Relaxed structures: HfTiGe2Si2

Films of HfTiGe2Si2 with (110) faces were cut to different thicknesses. Each has the bulk's composition, and bare surfaces. Indices refer to the conventional cell of the ordered crystal (F222). The in-plane lattice was held at the bulk's, and all atoms relaxed.

The (110) surface of HfTiGe2Si2 (F222), 4.3 Å film, relaxed in PBEsol (Quantum ESPRESSO):
12
Lattice="4.9473 0 0 0 8.792 0 0 0 16.5635" pbc="T T F"
Ge 4.705 4.96 6.846
Ge 2.393 7.45 6.849
Si 3.914 0.505 7.147
Si 1.334 3.19 7.213
Ti 1.387 0.895 8.181
Hf 3.725 2.783 8.289
Hf 0.056 7.179 8.275
Ti 2.394 5.291 8.383
Si 4.814 4.901 9.417
Si 2.446 7.586 9.35
Ge 4.023 0.564 9.717
Ge 1.387 3.054 9.715
